Relaxed structures from a DFT study of interstitial H in Sb2Te3 (R-3m)

They can include metastable forms and reference structures, such as a clean host or a free molecule. Learned potentials proposed many of the starting structures, and made any amorphous part.

A periodic cell (HSb38Te57, charge +1), relaxed in r2SCAN+rVV10:
96
Lattice="-4.2864 9.8991 -10.3073 -15.0026 3.7122 0 -4.2864 12.3739 10.3073" pbc="T T T"
Sb -17.138 12.377 -8.345
Sb -12.875 12.368 -8.35
Sb -8.571 12.36 -8.345
Te -4.269 7.428 -6.657
Te -14.989 11.143 -6.66
Te -10.71 11.143 -6.669
Te -6.417 11.143 -6.674
Te -12.854 14.846 -6.671
Te -8.589 14.849 -6.686
Te -17.145 14.852 -6.674
Te -17.142 9.91 -3.658
Te -6.405 13.65 -3.65
Te -15.028 13.655 -3.652
Te -6.426 6.196 -3.644
Te -4.288 9.914 -3.639
Te -12.833 9.971 -3.597
Te -8.591 9.97 -3.595
Te -10.718 13.655 -3.64
Te -17.144 17.329 -3.632
Te -12.861 17.331 -3.637
Te -8.569 17.322 -3.63
H -10.718 7.236 -2.996
Sb -8.516 4.875 -1.976
Sb -4.263 4.963 -1.976
Sb -14.982 8.669 -1.976
Sb -6.425 8.69 -1.952
Sb -17.145 12.38 -1.965
Sb -12.899 12.47 -1.98
Sb -8.51 12.471 -1.974
Sb -17.135 19.809 -1.953
Sb -12.843 19.807 -1.954
Sb -19.265 16.099 -1.949
Sb -14.988 16.12 -1.943
Sb -10.708 16.11 -1.949
Sb -6.419 16.112 -1.929
Sb -8.584 19.792 -1.945
Sb -10.694 8.997 -1.737
Te -10.712 3.703 -0.008
Te -6.43 3.713 -0.025
Te -2.139 3.709 -0.021
Te -12.841 7.417 -0.026
Te -8.587 7.429 -0.018
Te -4.293 7.425 -0.015
Te -15.001 11.118 -0.02
Te -6.435 11.15 0
Te -10.723 11.26 0.026
Te -17.147 14.849 0.004
Te -12.856 14.873 0.029
Te -8.581 14.862 0.021
Te -19.286 18.564 0.018
Te -15.004 18.567 0.021
Te -10.722 18.56 0.03
Te -21.433 22.271 0.022
Te -17.143 22.271 0.007
Te -12.838 22.264 0.009
Sb -15.002 6.191 1.941
Sb -10.722 6.173 1.947
Sb -6.455 6.182 1.946
Sb -17.177 9.89 1.932
Sb -4.295 9.899 1.942
Sb -15.018 13.554 1.917
Sb -12.888 9.855 1.965
Sb -8.566 9.869 1.978
Sb -6.44 13.608 1.963
Sb -17.17 17.312 1.961
Sb -8.553 17.341 1.976
Sb -12.883 17.352 1.96
Sb -19.289 21.026 1.974
Sb -15.019 21.039 1.971
Sb -10.733 21.02 1.975
Sb -10.728 13.708 2.101
Te -10.717 8.642 3.638
Te -15.012 8.654 3.634
Te -6.429 8.651 3.635
Te -12.868 12.345 3.644
Te -17.152 12.353 3.621
Te -15.005 16.015 3.598
Te -19.293 16.071 3.644
Te -8.568 12.363 3.661
Te -10.718 16.139 3.709
Te -6.418 16.085 3.657
Te -17.136 19.799 3.66
Te -12.852 19.829 3.663
Te -15.003 18.129 6.406
Te -19.294 18.552 6.649
Te -15.004 11.135 6.684
Te -10.713 11.128 6.669
Te -6.434 11.128 6.665
Te -17.173 14.794 6.671
Te -12.832 14.789 6.673
Te -8.573 14.842 6.656
Sb -6.422 13.623 8.34
Sb -17.185 17.242 8.33
Sb -14.983 13.599 8.37
Sb -10.673 13.595 8.362
Te -19.278 16.085 10.29

A periodic cell (HSb20Te30, charge +1), relaxed in r2SCAN+rVV10:
51
Lattice="10.7161 -3.7122 0 -4.2864 2.4748 -10.3073 0 14.8487 0" pbc="T T T"
Te -4.26 2.472 -10.289
Te 0.029 2.477 -10.29
Te 4.305 2.484 -10.275
Te -2.118 6.196 -10.292
Te 2.183 6.213 -10.296
Te -4.275 9.91 -10.294
Te 0.014 9.909 -10.294
Te 4.302 9.903 -10.293
Te -2.176 13.593 -10.292
Te 2.154 13.618 -10.287
Sb 0.112 4.997 -8.409
Sb 2.176 1.237 -8.334
Sb 6.431 1.256 -8.348
Sb 4.32 4.928 -8.284
Sb -2.121 8.662 -8.325
Sb 2.136 8.695 -8.321
Sb 0.017 12.374 -8.286
Sb 4.297 12.38 -8.314
Sb -2.109 16.085 -8.263
Sb 6.373 8.606 -8.248
Te -2.097 3.78 -6.664
Te 4.29 0.011 -6.621
Te 2.153 3.742 -6.627
Te 6.444 3.733 -6.614
Te 0.013 7.448 -6.633
Te 4.251 7.448 -6.582
Te -2.149 11.152 -6.608
Te 2.136 11.166 -6.605
Te 6.428 11.151 -6.613
Te 0.011 14.865 -6.598
H 7.512 -0.649 -4.921
Te 0.052 2.46 -3.651
Te 4.32 2.473 -3.665
Te 8.622 2.483 -3.672
Te 2.17 6.151 -3.684
Te 6.457 6.19 -3.672
Te 0.029 9.881 -3.684
Te 8.589 9.903 -3.665
Te 6.465 -1.279 -3.606
Te 4.282 9.893 -3.634
Te 2.15 13.583 -3.632
Sb 6.453 1.299 -1.981
Sb 0.017 4.952 -1.972
Sb 4.305 4.96 -1.962
Sb 8.6 4.997 -1.991
Sb 2.123 8.617 -1.985
Sb 6.424 8.671 -1.952
Sb -0.048 12.394 -1.985
Sb 8.645 -2.495 -1.898
Sb 2.16 1.242 -1.946
Sb 4.066 12.257 -1.783

A periodic cell (HSb20Te30, charge +1), relaxed in r2SCAN+rVV10:
51
Lattice="10.7161 -3.7122 0 -4.2864 2.4748 -10.3073 0 14.8487 0" pbc="T T T"
Te 0.001 2.47 -10.287
Te 4.312 2.467 -10.277
Te -2.155 6.183 -10.276
Te 2.153 6.192 -10.288
H 6.462 0.072 -9.579
Sb 6.437 8.666 -8.357
Sb -0.008 12.395 -8.366
Sb 2.154 1.265 -8.339
Sb -0.016 4.952 -8.327
Sb 4.251 4.997 -8.329
Sb -2.113 8.699 -8.332
Sb 2.17 8.681 -8.329
Sb 4.28 12.341 -8.328
Sb -2.125 16.05 -8.315
Sb 6.429 1.458 -8.023
Te 4.277 0.021 -6.609
Te -2.154 3.738 -6.589
Te 2.121 3.736 -6.623
Te -0.011 7.449 -6.632
Te 4.262 7.467 -6.628
Te 6.409 11.138 -6.635
Te -2.156 11.183 -6.64
Te 2.122 11.173 -6.629
Te -0.01 14.869 -6.631
Te 6.409 3.912 -6.469
Te 0.02 9.769 -3.785
Te 6.451 -1.252 -3.664
Te 4.316 2.444 -3.651
Te 8.585 2.432 -3.659
Te 0.033 2.467 -3.675
Te 2.164 6.163 -3.671
Te 6.436 6.169 -3.676
Te 4.306 9.89 -3.671
Te 8.566 9.894 -3.717
Te 2.183 13.599 -3.717
Sb 0.003 12.225 -2.243
Sb 8.57 -2.467 -1.995
Sb 2.152 1.241 -1.985
Sb 4.254 4.941 -1.968
Sb 8.547 4.912 -1.972
Sb 2.168 8.63 -1.967
Sb 6.435 8.672 -1.97
Sb 4.29 12.361 -1.961
Sb 6.442 1.219 -1.918
Sb -0.009 4.946 -1.948
Te 0.003 14.612 -0.135
Te -0.001 7.427 -0.002
Te 4.277 7.433 -0.004
Te 8.58 7.429 -0.021
Te 2.132 11.148 -0.004
Te 6.435 11.144 -0.012

A periodic cell (HSb20Te30, charge -1), relaxed in r2SCAN+rVV10:
51
Lattice="10.7161 -3.7122 0 -4.2864 2.4748 -10.3073 0 14.8487 0" pbc="T T T"
Te 2.187 13.65 -10.268
Te 4.29 10.208 -10.031
Sb 0.049 4.99 -8.419
Sb 4.297 4.979 -8.395
Sb -2.135 8.654 -8.367
Sb -2.078 16.092 -8.394
Sb 6.449 1.249 -8.293
Sb 2.232 1.28 -8.262
Sb 2.19 8.694 -8.305
Sb 6.458 8.678 -8.342
Sb 0.026 12.38 -8.31
Sb 4.315 12.411 -8.157
Te -2.101 3.651 -6.661
Te 6.453 3.748 -6.662
Te 2.139 3.818 -6.642
Te -0.024 7.449 -6.65
Te 4.295 7.439 -6.639
Te 6.491 11.127 -6.614
Te -2.146 11.159 -6.627
Te 0.015 14.859 -6.648
Te 4.294 0.231 -6.455
Te 2.129 11.193 -6.521
Te 8.641 1.998 -4.014
Te 0.051 9.812 -3.763
Te 0.1 2.345 -3.674
Te 4.332 2.461 -3.71
Te 2.187 6.166 -3.697
Te 6.462 6.214 -3.677
Te 4.363 9.838 -3.685
Te 8.62 9.879 -3.659
Te 2.186 13.553 -3.664
Te 6.455 -1.293 -3.647
Sb 8.592 4.784 -2.25
Sb 6.492 1.226 -2.08
Sb -0.017 4.894 -2.113
Sb 4.303 4.945 -1.986
Sb 2.152 8.643 -1.971
Sb 0.025 12.363 -2.001
Sb 8.623 -2.499 -1.922
Sb 2.182 1.198 -1.923
Sb 6.434 8.694 -1.931
Sb 4.332 12.362 -1.946
H 8.679 6.171 -1.138
Te -0.017 7.421 -0.07
Te 4.365 -0.02 -0.027
Te 8.612 0.003 -0.001
Te 2.151 3.712 -0.007
Te 6.493 3.771 -0.009
Te 4.314 7.416 -0.025
Te 2.176 11.09 -0.003
Te 0.032 14.82 -0.032

A periodic cell (HSb20Te30, charge -1), relaxed in r2SCAN+rVV10:
51
Lattice="10.7161 -3.7122 0 -4.2864 2.4748 -10.3073 0 14.8487 0" pbc="T T T"
Te 2.12 6.228 -10.081
Sb 4.27 12.287 -8.462
Sb -2.215 8.689 -8.426
Sb 6.41 8.66 -8.36
Sb 0.021 12.354 -8.372
Sb -2.134 16.096 -8.355
Sb 2.18 1.242 -8.293
Sb 6.429 1.225 -8.324
Sb 0.036 4.998 -8.27
Sb 4.273 4.99 -8.31
Sb 2.088 8.668 -8.307
Te 4.301 -0.006 -6.664
Te 6.401 11.138 -6.692
Te -2.15 11.171 -6.686
Te -0.011 14.862 -6.653
Te -2.164 3.663 -6.641
Te 2.136 3.737 -6.593
Te 6.461 3.736 -6.622
Te -0.035 7.502 -6.592
Te 4.246 7.492 -6.625
Te 2.14 11.241 -6.64
Te 8.743 2.178 -3.86
Te 4.277 2.41 -3.768
Te 6.347 6.398 -3.846
Te 0.065 2.433 -3.663
Te 2.149 6.179 -3.719
Te 0.027 9.911 -3.738
Te 8.584 9.944 -3.694
Te 4.278 9.958 -3.677
Te 2.166 13.629 -3.678
Te 6.44 -1.235 -3.638
H 6.612 3.737 -2.639
Sb 8.105 4.656 -2.317
Sb 6.44 1.235 -2.073
Sb 4.247 4.989 -2.114
Sb 2.169 1.212 -1.963
Sb 0.05 4.908 -1.952
Sb 2.057 8.722 -2.021
Sb 6.411 8.741 -1.987
Sb -0.042 12.307 -2.036
Sb 4.244 12.419 -1.951
Sb 8.615 -2.454 -1.929
Te 0.023 0.007 -0.029
Te 4.336 0.045 -0.003
Te 8.588 0.039 -0.002
Te 2.208 3.717 -0.019
Te 10.683 3.711 -0.011
Te 4.293 7.43 -0.048
Te 8.541 7.402 -0.041
Te 2.119 11.132 -0.038
Te 6.435 11.181 -0.014

A periodic cell (HSb20Te30, charge +1), relaxed in HSE06:
51
Lattice="10.7161 -3.7122 0 -4.2864 2.4748 -10.3073 0 14.8487 0" pbc="T T T"
Te 6.405 -1.229 -10.305
Te -0.025 2.487 -10.301
Te 6.408 6.177 -10.284
Te -0.013 9.913 -10.292
Te 4.272 9.909 -10.282
Te -2.155 13.618 -10.296
Te 2.131 13.619 -10.295
Sb 6.418 8.498 -8.452
Sb 6.396 1.251 -8.356
Sb 2.125 1.229 -8.341
Sb -0.037 4.923 -8.346
Sb 4.256 4.9 -8.319
Sb -2.132 8.631 -8.329
Sb -0.036 12.38 -8.337
Sb 4.262 12.42 -8.336
Sb -2.143 16.106 -8.304
Sb 2.14 8.733 -8.245
Te 4.243 0.04 -6.655
Te -2.193 3.747 -6.661
Te 2.092 3.716 -6.66
Te 6.391 3.717 -6.661
Te -0.027 7.411 -6.655
Te 4.272 7.4 -6.686
Te -2.179 11.118 -6.686
Te 6.379 11.145 -6.655
Te 2.107 11.184 -6.621
Te -0.036 14.871 -6.645
H 6.405 12.397 -5.11
Te 0.002 2.448 -3.667
Te 2.142 13.602 -3.651
Te 6.448 -1.238 -3.648
Te 4.283 2.517 -3.603
Te 8.546 2.521 -3.607
Te 2.126 6.214 -3.639
Te 6.428 6.205 -3.634
Te 0.013 9.91 -3.636
Te 4.294 9.884 -3.626
Te 8.578 9.874 -3.644
Sb 8.572 -2.514 -1.951
Sb 2.134 1.254 -1.955
Sb -0.039 4.907 -2.033
Sb 4.226 5.014 -1.964
Sb 8.563 5.021 -1.974
Sb -0.023 12.4 -1.963
Sb 4.243 12.372 -1.978
Sb 2.135 8.702 -1.936
Sb 6.415 8.67 -1.947
Sb 6.391 1.464 -1.832
Te 8.548 0.006 -0.009
Te 2.118 3.717 -0.005
Te 6.409 3.747 -0.011

A periodic cell (HSb20Te30, net moment 1 μB), relaxed in HSE06:
51
Lattice="10.7161 -3.7122 0 -4.2864 2.4748 -10.3073 0 14.8487 0" pbc="T T T"
Te -0.037 9.889 -10.293
Te -2.202 13.598 -10.287
Te 2.116 13.607 -10.297
Te 4.289 9.9 -10.247
H 6.379 7.507 -9.363
Sb 6.381 1.237 -8.393
Sb 2.106 1.253 -8.373
Sb 4.232 4.904 -8.351
Sb -0.054 4.952 -8.391
Sb -2.156 8.603 -8.368
Sb 2.123 8.679 -8.359
Sb -0.032 12.376 -8.349
Sb 4.258 12.425 -8.262
Sb -2.197 16.115 -8.263
Sb 6.408 8.829 -8.066
Te 4.2 0.078 -6.67
Te 2.074 3.749 -6.68
Te 6.369 3.7 -6.698
Te -2.186 3.761 -6.682
Te -0.059 7.443 -6.681
Te 4.241 7.439 -6.651
Te -2.186 11.105 -6.672
Te 2.091 11.154 -6.648
Te -0.061 14.862 -6.648
Te 6.351 11.54 -6.404
Te -0.022 2.283 -3.772
Te 6.389 -1.228 -3.651
Te 8.505 2.493 -3.664
Te 2.135 6.158 -3.707
Te 4.253 2.453 -3.647
Te 6.411 6.168 -3.636
Te -0.01 9.881 -3.629
Te 4.305 9.864 -3.626
Te 8.543 9.855 -3.634
Te 2.127 13.54 -3.638
Sb -0.054 4.89 -2.166
Sb 8.541 -2.504 -1.999
Sb 2.07 1.2 -1.997
Sb 4.244 4.936 -1.984
Sb 8.53 4.957 -1.967
Sb 2.103 8.662 -1.967
Sb 6.354 1.225 -1.949
Sb 6.407 8.664 -1.927
Sb -0.041 12.367 -1.932
Sb 4.226 12.355 -1.935
Te -0.028 7.12 -0.206
Te 4.218 0.004 -0.001
Te 8.534 -0.012 -0.009
Te 2.087 3.683 -0.037
Te 6.389 3.733 -0.01
Te 10.669 11.129 -0.014

A periodic cell (HSb20Te30, charge -1), relaxed in HSE06:
51
Lattice="10.7161 -3.7122 0 -4.2864 2.4748 -10.3073 0 14.8487 0" pbc="T T T"
Te 0.004 2.502 -10.278
Te -2.133 6.178 -10.255
Te -4.255 9.927 -10.279
Te 0.029 9.895 -10.262
Te 4.287 9.897 -10.259
Te -2.122 13.611 -10.268
Te 2.185 13.645 -10.286
Te 6.4 13.618 -10.304
Te 2.155 6.232 -10.243
Sb 4.299 4.837 -8.43
Sb 0.121 12.452 -8.41
Sb -2.231 16.119 -8.42
Sb 2.127 1.199 -8.325
Sb 6.446 1.246 -8.331
Sb 0.025 4.96 -8.286
Sb -2.125 8.711 -8.289
Sb 4.271 12.383 -8.343
Sb 6.429 8.634 -8.248
Sb 2.2 8.671 -8.24
Te 4.234 0.026 -6.673
Te -2.162 3.718 -6.661
Te 2.176 3.723 -6.672
Te 6.404 3.69 -6.665
Te -2.146 11.121 -6.652
Te 0.005 14.879 -6.682
Te 4.298 7.438 -6.616
Te 0.001 7.452 -6.606
Te 2.143 11.192 -6.626
Te 6.422 11.189 -6.65
H 8.52 12.331 -4.753
Te 8.637 9.44 -3.758
Te 6.107 -0.976 -3.711
Te 0.309 2.647 -3.691
Te 4.303 2.505 -3.569
Te 8.605 2.474 -3.587
Te 2.207 6.217 -3.608
Te 6.436 6.168 -3.568
Te 0.067 9.855 -3.59
Te 4.342 9.903 -3.616
Te 2.11 13.608 -3.599
Sb 8.558 -2.515 -3.028
Sb 4.224 12.426 -1.95
Sb 2.155 1.279 -1.854
Sb 6.403 1.3 -1.871
Sb 8.601 4.946 -1.921
Sb 0.03 4.997 -1.881
Sb 4.292 4.983 -1.935
Sb 6.446 8.64 -1.882
Sb 2.209 8.672 -1.938
Sb 0.02 12.336 -1.894
Te 8.597 -0.005 0

A periodic cell (HSb20Te30, charge -1), relaxed in HSE06:
51
Lattice="10.7161 -3.7122 0 -4.2864 2.4748 -10.3073 0 14.8487 0" pbc="T T T"
Te -0.075 2.492 -10.305
Te 4.253 2.492 -10.283
Te -0.038 9.892 -10.296
Te 4.3 9.907 -10.235
H 6.307 7.43 -9.16
Sb 6.37 1.25 -8.408
Sb 2.103 1.267 -8.421
Sb -0.058 4.951 -8.411
Sb -2.136 8.61 -8.387
Sb 2.134 8.689 -8.359
Sb 4.233 4.926 -8.304
Sb -0.016 12.375 -8.349
Sb 4.312 12.43 -8.22
Sb -2.225 16.096 -8.234
Sb 6.395 8.754 -8.053
Te 4.173 0.129 -6.686
Te 6.373 3.708 -6.687
Te -2.152 3.764 -6.708
Te 2.085 3.761 -6.688
Te -0.074 7.466 -6.68
Te -2.163 11.069 -6.667
Te -0.066 14.838 -6.656
Te 4.203 7.469 -6.576
Te 2.103 11.164 -6.646
Te 6.355 11.668 -6.351
Te -0.021 2.185 -3.836
Te 2.161 6.145 -3.777
Te 8.486 2.508 -3.68
Te 6.415 6.165 -3.656
Te 6.381 -1.164 -3.602
Te 4.252 2.456 -3.641
Te -0.015 9.886 -3.643
Te 4.318 9.874 -3.642
Te 8.531 9.861 -3.627
Te 2.132 13.497 -3.64
Sb -0.037 4.954 -2.188
Sb 2.036 1.185 -2.052
Sb 8.56 -2.501 -2.018
Sb 4.256 4.931 -1.993
Sb 8.533 4.931 -1.969
Sb 2.089 8.634 -1.996
Sb 6.33 1.217 -1.903
Sb 6.413 8.67 -1.948
Sb -0.016 12.343 -1.914
Sb 4.231 12.322 -1.892
Te -0.007 7.096 -0.321
Te 2.084 3.666 -0.053
Te 6.397 3.771 -0.004
Te 2.067 11.079 -0.006
Te 6.395 11.136 -0.009
Te 10.669 11.132 -0.018

A periodic cell (HSb20Te30, charge +1), relaxed in DD-RSH-CAM:
51
Lattice="10.7161 -3.7122 0 -4.2864 2.4748 -10.3073 0 14.8487 0" pbc="T T T"
Te 6.408 -1.231 -10.306
Te -0.024 2.486 -10.3
Te 6.408 6.166 -10.288
Te -0.012 9.913 -10.291
Te 4.271 9.91 -10.282
Te -2.157 13.62 -10.297
Te 2.128 13.62 -10.295
Sb 6.418 8.504 -8.447
Sb 2.125 1.23 -8.332
Sb 6.396 1.251 -8.348
Sb -0.037 4.925 -8.341
Sb 4.255 4.903 -8.315
Sb -2.134 8.631 -8.322
Sb -0.034 12.382 -8.329
Sb 4.259 12.419 -8.328
Sb -2.144 16.105 -8.298
Sb 2.138 8.733 -8.237
Te 4.273 7.399 -6.658
Te -2.182 11.12 -6.659
Te 4.243 0.04 -6.624
Te -2.197 3.749 -6.633
Te 2.088 3.719 -6.629
Te 6.389 3.719 -6.632
Te -0.029 7.41 -6.625
Te 6.376 11.124 -6.635
Te 2.104 11.193 -6.587
Te -0.037 14.872 -6.612
H 6.405 12.397 -5.111
Te 6.45 -1.216 -3.669
Te 0.004 2.439 -3.701
Te 2.128 6.216 -3.668
Te 6.43 6.202 -3.663
Te 0.017 9.907 -3.666
Te 4.297 9.883 -3.655
Te 8.578 9.876 -3.674
Te 2.144 13.601 -3.683
Te 4.286 2.515 -3.63
Te 8.545 2.521 -3.634
Sb 8.572 -2.51 -1.959
Sb 2.133 1.251 -1.963
Sb -0.038 4.905 -2.042
Sb 4.229 5.012 -1.971
Sb 8.564 5.018 -1.978
Sb 6.416 8.67 -1.954
Sb -0.022 12.398 -1.972
Sb 4.246 12.375 -1.986
Sb 2.135 8.7 -1.942
Sb 6.392 1.452 -1.839
Te 8.549 0.005 -0.009
Te 2.118 3.718 -0.005
Te 6.409 3.757 -0.007

A periodic cell (HSb20Te30, net moment 1 μB), relaxed in DD-RSH-CAM:
51
Lattice="10.7161 -3.7122 0 -4.2864 2.4748 -10.3073 0 14.8487 0" pbc="T T T"
Te -0.037 9.89 -10.293
Te -2.201 13.597 -10.287
Te 2.118 13.607 -10.297
Te 4.288 9.9 -10.248
H 6.373 7.499 -9.349
Sb 6.381 1.239 -8.383
Sb 2.103 1.257 -8.364
Sb -0.054 4.953 -8.381
Sb -2.161 8.607 -8.361
Sb 4.233 4.916 -8.342
Sb 2.122 8.676 -8.348
Sb -0.032 12.377 -8.341
Sb 4.256 12.424 -8.254
Sb -2.196 16.112 -8.257
Sb 6.41 8.845 -8.065
Te 6.367 3.707 -6.666
Te -2.191 3.764 -6.651
Te 4.199 0.082 -6.64
Te 2.071 3.757 -6.646
Te -0.061 7.448 -6.648
Te 4.243 7.448 -6.616
Te -2.188 11.108 -6.643
Te 2.087 11.151 -6.618
Te -0.058 14.864 -6.612
Te 6.347 11.524 -6.366
Te -0.017 2.279 -3.813
Te 6.389 -1.23 -3.689
Te 4.255 2.455 -3.675
Te 8.505 2.494 -3.693
Te 2.136 6.154 -3.744
Te 6.415 6.164 -3.67
Te -0.008 9.876 -3.663
Te 4.305 9.858 -3.658
Te 8.546 9.852 -3.664
Te 2.13 13.535 -3.669
Sb -0.055 4.879 -2.176
Sb 8.539 -2.503 -2.009
Sb 2.072 1.199 -2.007
Sb 6.358 1.228 -1.955
Sb 4.243 4.94 -1.993
Sb 8.534 4.955 -1.973
Sb 2.104 8.656 -1.975
Sb 6.408 8.661 -1.936
Sb -0.04 12.363 -1.941
Sb 4.228 12.352 -1.943
Te -0.026 7.122 -0.207
Te 4.217 0.001 0.001
Te 8.534 -0.009 -0.009
Te 2.088 3.685 -0.038
Te 6.388 3.731 -0.01
Te 10.67 11.127 -0.013

A periodic cell (HSb20Te30, charge -1), relaxed in DD-RSH-CAM:
51
Lattice="10.7161 -3.7122 0 -4.2864 2.4748 -10.3073 0 14.8487 0" pbc="T T T"
Te 6.393 -1.221 -10.305
Te 0.003 2.5 -10.277
Te -2.13 6.181 -10.253
Te -4.255 9.925 -10.281
Te 0.032 9.892 -10.264
Te 4.287 9.894 -10.258
Te -2.123 13.608 -10.27
Te 2.192 13.655 -10.295
Te 2.154 6.236 -10.242
Sb 4.3 4.85 -8.417
Sb 0.114 12.445 -8.398
Sb -2.225 16.119 -8.41
Sb 2.126 1.207 -8.324
Sb 6.443 1.245 -8.32
Sb 0.025 4.96 -8.276
Sb -2.129 8.702 -8.287
Sb 4.271 12.386 -8.336
Sb 6.431 8.638 -8.245
Sb 2.193 8.674 -8.228
Te -0.007 14.881 -6.663
Te 4.229 0.028 -6.649
Te -2.162 3.714 -6.636
Te 2.177 3.727 -6.644
Te 6.4 3.696 -6.637
Te 4.299 7.428 -6.593
Te -0.005 7.452 -6.578
Te -2.136 11.121 -6.635
Te 2.138 11.195 -6.597
Te 6.416 11.191 -6.627
H 8.52 12.333 -4.761
Te 8.642 9.435 -3.785
Te 6.111 -0.972 -3.727
Te 0.312 2.642 -3.713
Te 4.31 2.5 -3.592
Te 8.607 2.469 -3.613
Te 2.204 6.214 -3.634
Te 6.438 6.172 -3.592
Te 0.071 9.859 -3.614
Te 4.347 9.897 -3.647
Te 2.108 13.611 -3.622
Sb 8.556 -2.522 -3.034
Sb 4.23 12.421 -1.957
Sb 2.154 1.271 -1.865
Sb 6.413 1.301 -1.869
Sb 8.6 4.949 -1.933
Sb 0.03 4.994 -1.89
Sb 4.291 4.98 -1.944
Sb 6.445 8.647 -1.888
Sb 2.21 8.67 -1.946
Sb 0.02 12.341 -1.895
Te 8.596 -0.016 0

A periodic cell (HSb20Te30, charge -1), relaxed in DD-RSH-CAM:
51
Lattice="10.7161 -3.7122 0 -4.2864 2.4748 -10.3073 0 14.8487 0" pbc="T T T"
Te -0.084 2.485 -10.296
Te 4.252 2.504 -10.284
Te -0.036 9.903 -10.291
Te 4.294 9.904 -10.244
H 6.304 7.429 -9.167
Sb 6.373 1.25 -8.396
Sb 2.104 1.273 -8.405
Sb -0.06 4.95 -8.387
Sb -2.148 8.617 -8.381
Sb 4.241 4.948 -8.294
Sb 2.127 8.681 -8.346
Sb -0.021 12.379 -8.335
Sb 4.307 12.424 -8.218
Sb -2.217 16.089 -8.24
Sb 6.399 8.803 -8.061
Te 4.183 0.12 -6.656
Te 6.376 3.714 -6.654
Te -2.174 3.753 -6.672
Te 2.084 3.766 -6.649
Te -0.08 7.476 -6.639
Te -2.173 11.088 -6.638
Te 2.1 11.151 -6.621
Te -0.06 14.86 -6.615
Te 4.207 7.502 -6.534
Te 6.351 11.628 -6.312
Te -0.016 2.209 -3.872
Te 2.159 6.126 -3.822
Te 4.258 2.463 -3.669
Te 8.492 2.494 -3.712
Te 6.417 6.157 -3.696
Te -0.015 9.88 -3.673
Te 4.311 9.869 -3.678
Te 8.543 9.87 -3.655
Te 2.133 13.5 -3.669
Te 6.382 -1.189 -3.649
Sb -0.033 4.913 -2.197
Sb 2.047 1.19 -2.058
Sb 8.549 -2.491 -2.017
Sb 4.251 4.939 -2
Sb 8.536 4.928 -1.977
Sb 2.088 8.62 -2.006
Sb 6.412 8.666 -1.961
Sb 6.346 1.218 -1.923
Sb -0.023 12.345 -1.923
Sb 4.236 12.324 -1.906
Te -0.014 7.084 -0.312
Te 2.087 3.67 -0.049
Te 6.392 3.751 -0.01
Te 2.072 11.078 -0.004
Te 6.408 11.133 -0.011
Te 10.67 11.131 -0.014
